Relaxed structures: Cd4AsPCl2

The Cl and As atoms of Cd4AsPCl2 were arranged in different patterns on the sites that they share. All patterns used one cell of 16 atoms with 6 of these sites, and the atoms and the lattice relaxed.

Cd4AsPCl2 (Pm), Pm order with 46% unlike pairs, relaxed in PBEsol (VASP):
{"group": "Pm", "cell": {"a": 6.801, "b": 4.353, "c": 7.557, "beta": 90.1}, "sites": [["As", "1b", 0.0889, 0.5, 0.4965], ["Cd", "1a", 0.0646, 0, 0.6753], ["Cd", "1a", 0.4623, 0, 0.0002], ["Cd", "1b", 0.0637, 0.5, 0.1562], ["Cd", "1b", 0.4617, 0.5, 0.5025], ["Cl", "1a", 0.6269, 0, 0.6728], ["Cl", "1b", 0.6263, 0.5, 0.1618], ["P", "1a", 0.1021, 0, 0.0015]]}

Cd4AsPCl2 (Pm), Pm order with 62% unlike pairs, relaxed in PBEsol (VASP):
{"group": "Pm", "cell": {"a": 6.781, "b": 4.522, "c": 7.026, "beta": 102.36}, "sites": [["As", "1a", 0.5591, 0, 0.3076], ["Cd", "1a", 0.792, 0, 0.0701], ["Cd", "1a", 0.8828, 0, 0.5761], ["Cd", "1b", 0.2288, 0.5, 0.9257], ["Cd", "1b", 0.46, 0.5, 0.4332], ["Cl", "1b", 0.0834, 0.5, 0.4464], ["Cl", "1b", 0.5794, 0.5, 0.8295], ["P", "1a", 0.0812, 0, 0.9147]]}
